Relaxed structures: HfZr3NbN5

One point defect at a time was put into HfZr3NbN5: Hf-on-Zr antisite (site 3 of 3); Hf vacancy; Nb-on-Hf antisite. The perfect cell has 50 atoms. Its lattice was held, and the atoms relaxed.

HfZr3NbN5 (I4mm), relaxed in r2SCAN:
{"group": "I4mm", "cell": {"a": 3.202, "c": 22.834}, "sites": [["Hf", "2a", 0, 0, 0.4972], ["N", "2a", 0, 0, 0.2026], ["N", "2a", 0, 0, 0.4026], ["N", "2a", 0, 0, 0.5965], ["N", "2a", 0, 0, 0.7987], ["N", "2a", 0, 0, 0.9995], ["Nb", "2a", 0, 0, 0.8982], ["Zr", "2a", 0, 0, 0.1011], ["Zr", "2a", 0, 0, 0.3048], ["Zr", "2a", 0, 0, 0.6989]]}

A neutral Hf-on-Zr antisite (site 3 of 3) in HfZr3NbN5 (I4mm), 50-atom cell, relaxed in r2SCAN (doubtful: the cells may differ in a second way, such as a distortion that only some of them made, so their differences needn't come from the stated change):
{"group": "I4", "cell": {"a": 7.161, "c": 22.834}, "sites": [["Hf", "2a", 0, 0, 0.1055], ["Hf", "2a", 0, 0, 0.2944], ["Hf", "8c", 0.099, 0.6991, 0.7968], ["N", "2a", 0, 0, 0.0037], ["N", "2a", 0, 0, 0.2], ["N", "2a", 0, 0, 0.3961], ["N", "2a", 0, 0, 0.5997], ["N", "2a", 0, 0, 0.7997], ["N", "8c", 0.0997, 0.7054, 0.1002], ["N", "8c", 0.1001, 0.7005, 0.5028], ["N", "8c", 0.1003, 0.7006, 0.8962], ["N", "8c", 0.1005, 0.7011, 0.2993], ["N", "8c", 0.1176, 0.7168, 0.7016], ["Nb", "2a", 0, 0, 0.6988], ["Nb", "8c", 0.0861, 0.6718, 0.1994], ["Zr", "2a", 0, 0, 0.4992], ["Zr", "2a", 0, 0, 0.9013], ["Zr", "8c", 0.0978, 0.6994, 0.6043], ["Zr", "8c", 0.0997, 0.6997, 0.4012], ["Zr", "8c", 0.0997, 0.6997, 0.9987]]}

A neutral Hf vacancy in HfZr3NbN5 (I4mm), 50-atom cell, relaxed in r2SCAN (doubtful: the cells may differ in a second way, such as a distortion that only some of them made, so their differences needn't come from the stated change):
{"group": "I4", "cell": {"a": 7.161, "c": 22.834}, "sites": [["Hf", "8c", 0.1189, 0.6946, 0.5969], ["N", "2a", 0, 0, 0.0066], ["N", "2a", 0, 0, 0.203], ["N", "2a", 0, 0, 0.3992], ["N", "2a", 0, 0, 0.5983], ["N", "2a", 0, 0, 0.8002], ["N", "8c", 0.0943, 0.6945, 0.5024], ["N", "8c", 0.0987, 0.6983, 0.9003], ["N", "8c", 0.0993, 0.7008, 0.6966], ["N", "8c", 0.1, 0.6995, 0.3011], ["N", "8c", 0.1032, 0.6828, 0.0984], ["Nb", "2a", 0, 0, 0.4965], ["Nb", "8c", 0.0957, 0.72, 0.0011], ["Zr", "2a", 0, 0, 0.3021], ["Zr", "2a", 0, 0, 0.6986], ["Zr", "2a", 0, 0, 0.9029], ["Zr", "8c", 0.097, 0.7048, 0.198], ["Zr", "8c", 0.0994, 0.7031, 0.4052], ["Zr", "8c", 0.1007, 0.7002, 0.7988]]}

A neutral Nb-on-Hf antisite in HfZr3NbN5 (I4mm), 50-atom cell, relaxed in r2SCAN (doubtful: the cells may differ in a second way, such as a distortion that only some of them made, so their differences needn't come from the stated change):
{"group": "I4", "cell": {"a": 7.161, "c": 22.834}, "sites": [["Hf", "8c", 0.1097, 0.6981, 0.5963], ["N", "2a", 0, 0, 0.1964], ["N", "2a", 0, 0, 0.3985], ["N", "2a", 0, 0, 0.5992], ["N", "2a", 0, 0, 0.8026], ["N", "2a", 0, 0, 0.997], ["N", "8c", 0.0904, 0.6884, 0.5019], ["N", "8c", 0.099, 0.6991, 0.9006], ["N", "8c", 0.1, 0.6993, 0.3024], ["N", "8c", 0.1004, 0.6989, 0.6962], ["N", "8c", 0.1011, 0.6931, 0.1003], ["Nb", "2a", 0, 0, 0.0934], ["Nb", "2a", 0, 0, 0.4983], ["Nb", "8c", 0.1098, 0.7113, 0.0011], ["Zr", "2a", 0, 0, 0.3], ["Zr", "2a", 0, 0, 0.7013], ["Zr", "2a", 0, 0, 0.9011], ["Zr", "8c", 0.1002, 0.7008, 0.2005], ["Zr", "8c", 0.1007, 0.6999, 0.7988], ["Zr", "8c", 0.1013, 0.7021, 0.405]]}
